Relaxed structures: NaAgCl2

Biaxial strain was applied to NaAgCl2 in the (110) plane. Positive strain is tensile. Indices refer to the conventional cell of the ordered crystal (P4/mmm). On the cubic axes of the simpler crystal in which Na and Ag aren't told apart, (110) is of the type {100}. The atoms and the rest of the lattice relaxed, so that the only stress is the imposed one.

NaAgCl2 (P4/mmm), +0.8% biaxial strain in the (110) plane, relaxed in PBEsol (VASP):
{"group": "Cmmm", "cell": {"a": 5.469, "b": 5.548, "c": 5.531}, "sites": [["Ag", "2c", 0, 0.5, 0.5], ["Cl", "2b", 0, 0.5, 0], ["Cl", "2d", 0, 0, 0.5], ["Na", "2a", 0, 0, 0]]}

NaAgCl2 (P4/mmm), +0.8% biaxial strain in the (110) plane, relaxed in PBE (CP2K):
{"group": "Cmmm", "cell": {"a": 5.635, "b": 5.719, "c": 5.707}, "sites": [["Ag", "2c", 0, 0.5, 0.5], ["Cl", "2b", 0, 0.5, 0], ["Cl", "2d", 0, 0, 0.5], ["Na", "2a", 0, 0, 0]]}

NaAgCl2 (P4/mmm), +1.6% biaxial strain in the (110) plane, relaxed in PBEsol (VASP):
{"group": "Cmmm", "cell": {"a": 5.435, "b": 5.592, "c": 5.575}, "sites": [["Ag", "2c", 0, 0.5, 0.5], ["Cl", "2b", 0, 0.5, 0], ["Cl", "2d", 0, 0, 0.5], ["Na", "2a", 0, 0, 0]]}

NaAgCl2 (P4/mmm), +1.6% biaxial strain in the (110) plane, relaxed in PBE (CP2K):
{"group": "Cmmm", "cell": {"a": 5.598, "b": 5.764, "c": 5.753}, "sites": [["Ag", "2c", 0, 0.5, 0.5], ["Cl", "2b", 0, 0.5, 0], ["Cl", "2d", 0, 0, 0.5], ["Na", "2a", 0, 0, 0]]}

NaAgCl2 (P4/mmm), +2.4% biaxial strain in the (110) plane, relaxed in PBEsol (VASP):
{"group": "Cmmm", "cell": {"a": 5.404, "b": 5.636, "c": 5.619}, "sites": [["Ag", "2c", 0, 0.5, 0.5], ["Cl", "2b", 0, 0.5, 0], ["Cl", "2d", 0, 0, 0.5], ["Na", "2a", 0, 0, 0]]}

NaAgCl2 (P4/mmm), +2.4% biaxial strain in the (110) plane, relaxed in PBE (CP2K):
{"group": "Cmmm", "cell": {"a": 5.563, "b": 5.809, "c": 5.798}, "sites": [["Ag", "2c", 0, 0.5, 0.5], ["Cl", "2b", 0, 0.5, 0], ["Cl", "2d", 0, 0, 0.5], ["Na", "2a", 0, 0, 0]]}

NaAgCl2 (P4/mmm), +2.4% biaxial strain in the (110) plane, other dimensions held, relaxed in PBEsol (VASP):
{"group": "Cmmm", "cell": {"a": 5.504, "b": 5.636, "c": 5.619}, "sites": [["Ag", "2c", 0, 0.5, 0.5], ["Cl", "2b", 0, 0.5, 0], ["Cl", "2d", 0, 0, 0.5], ["Na", "2a", 0, 0, 0]]}

NaAgCl2 (P4/mmm), +2.4% biaxial strain in the (110) plane, other dimensions held, relaxed in PBE (CP2K):
{"group": "Cmmm", "cell": {"a": 5.673, "b": 5.809, "c": 5.798}, "sites": [["Ag", "2c", 0, 0.5, 0.5], ["Cl", "2b", 0, 0.5, 0], ["Cl", "2d", 0, 0, 0.5], ["Na", "2a", 0, 0, 0]]}
